Relaxed structures: NiAg8In5

The amount of Zn in NiAg8In5 was varied, by putting it in place of one In atom (site 2 of 5) in cells of 28 and 14 atoms. In each cell the atoms and the lattice relaxed.

NiAg8In5 (Amm2), relaxed in r2SCAN (doubtful: the k-mesh, or the interpolation on it, may be too coarse):
{"group": "Amm2", "cell": {"a": 4.626, "b": 3.082, "c": 36.474}, "sites": [["Ag", "2a", 0, 0, 0.0549], ["Ag", "2a", 0, 0, 0.1861], ["Ag", "2a", 0, 0, 0.3283], ["Ag", "2a", 0, 0, 0.7567], ["Ag", "2b", 0.5, 0, 0.2369], ["Ag", "2b", 0.5, 0, 0.3802], ["Ag", "2b", 0.5, 0, 0.5267], ["Ag", "2b", 0.5, 0, 0.9528], ["In", "2a", 0, 0, 0.4828], ["In", "2a", 0, 0, 0.9013], ["In", "2b", 0.5, 0, 0.0979], ["In", "2b", 0.5, 0, 0.6688], ["In", "2b", 0.5, 0, 0.8063], ["Ni", "2a", 0, 0, 0.6204]]}

NiAg8In5 (Amm2), relaxed in PBEsol (doubtful: the k-mesh, or the interpolation on it, may be too coarse):
{"group": "Amm2", "cell": {"a": 4.585, "b": 3.055, "c": 35.991}, "sites": [["Ag", "2a", 0, 0, 0.2431], ["Ag", "2a", 0, 0, 0.6717], ["Ag", "2a", 0, 0, 0.8134], ["Ag", "2a", 0, 0, 0.9455], ["Ag", "2b", 0.5, 0, 0.0474], ["Ag", "2b", 0.5, 0, 0.4736], ["Ag", "2b", 0.5, 0, 0.6198], ["Ag", "2b", 0.5, 0, 0.7627], ["In", "2a", 0, 0, 0.0991], ["In", "2a", 0, 0, 0.5175], ["In", "2b", 0.5, 0, 0.1934], ["In", "2b", 0.5, 0, 0.3309], ["In", "2b", 0.5, 0, 0.9024], ["Ni", "2a", 0, 0, 0.3794]]}

Zn substituting for In (site 2 of 5) in NiAg8In5 (Amm2), 10% Zn, relaxed in r2SCAN (doubtful: the k-mesh, or the interpolation on it, may be too coarse):
28
Lattice="4.6143 3.1111 -0.0032 -4.6143 3.1111 -0.0032 0 -1.5741 17.8101" pbc="T T T"
In -0.011 1.559 0.611
In 0.011 4.67 0.608
Ag -2.307 3.115 1.635
Ag 2.307 3.11 1.632
In 0 -0.005 3.52
In 0 3.106 3.516
Ag -2.307 1.549 4.243
Ag 2.307 1.552 4.245
Ag 0.001 1.548 6.138
Ag -0.001 4.659 6.135
In -2.307 3.102 6.891
In 2.307 3.104 6.914
Ag -0.046 -0.009 8.72
Ag 0.046 3.102 8.717
Ag 2.307 1.452 9.444
Ag -2.307 1.638 9.445
Ag 0.001 1.541 11.269
Ag -0.001 4.652 11.266
In 2.307 3.099 11.744
Zn -2.307 3.096 11.8
Ni 0.015 -0.016 13.53
Ni -0.015 3.096 13.527
In 2.307 1.504 14.216
In -2.307 1.578 14.219
Ag 0.001 1.54 15.834
Ag -0.001 4.652 15.83
Ag -2.307 3.096 16.822
Ag 2.307 3.096 16.778

Zn substituting for In (site 2 of 5) in NiAg8In5 (Amm2), 10% Zn, relaxed in PBEsol (doubtful: the k-mesh, or the interpolation on it, may be too coarse):
28
Lattice="4.5756 3.0833 -0.0034 -4.5756 3.0833 -0.0034 0 -1.5613 17.5707" pbc="T T T"
In -0.013 1.544 0.611
In 0.013 4.627 0.608
Ag -2.288 3.088 1.618
Ag 2.288 3.079 1.618
In 0.001 -0.004 3.491
In -0.001 3.079 3.487
Ag -2.288 1.535 4.181
Ag 2.288 1.54 4.187
Ag 0 1.533 6.06
Ag 0 4.616 6.057
In -2.288 3.074 6.784
In 2.288 3.075 6.812
Ag -0.042 -0.011 8.597
Ag 0.042 3.072 8.593
Ag 2.288 1.444 9.299
Ag -2.288 1.615 9.299
Ag 0.001 1.527 11.097
Ag -0.001 4.61 11.094
Zn -2.288 3.068 11.626
In 2.288 3.07 11.581
Ni 0.013 -0.016 13.343
Ni -0.013 3.067 13.339
In 2.288 1.49 14.038
In -2.288 1.562 14.041
Ag 0.001 1.526 15.634
Ag -0.001 4.609 15.631
Ag -2.288 3.068 16.607
Ag 2.288 3.068 16.559

Zn substituting for In (site 2 of 5) in NiAg8In5 (Amm2), 20% Zn, relaxed in r2SCAN (doubtful: the k-mesh, or the interpolation on it, may be too coarse):
14
Lattice="0 -3.0457 0 4.629 0 -0.1188 -0.4639 1.5228 17.8722" pbc="T T T"
In 4.448 -1.515 0.454
Ag 2.154 0.008 1.58
In 4.505 0.008 3.415
Ag 2.208 -1.515 4.25
Ag -0.066 -1.515 6.219
In 2.265 0.008 6.957
Ag -0.025 0.008 8.856
Ag 2.298 -1.515 9.503
Ag 0.025 -1.515 11.434
Zn 2.357 0.008 11.67
Ni 3.928 0.008 13.535
In 1.594 -1.515 14.036
Ag 3.938 -1.515 15.758
Ag 1.638 0.008 16.726

Zn substituting for In (site 2 of 5) in NiAg8In5 (Amm2), 20% Zn, relaxed in PBEsol (doubtful: the k-mesh, or the interpolation on it, may be too coarse):
14
Lattice="0 -3.0282 0 4.5846 0 -0.1117 -0.4389 1.5141 17.6019" pbc="T T T"
In 4.413 -1.507 0.462
Ag 2.14 0.008 1.566
In 4.467 0.008 3.392
Ag 2.191 -1.507 4.185
Ag -0.063 -1.507 6.13
In 2.244 0.008 6.843
Ag -0.023 0.008 8.716
Ag 2.278 -1.507 9.34
Ag 0.024 -1.507 11.246
Zn 2.329 0.008 11.485
Ni 3.924 0.008 13.329
In 1.608 -1.507 13.838
Ag 3.929 -1.507 15.535
Ag 1.651 0.008 16.483
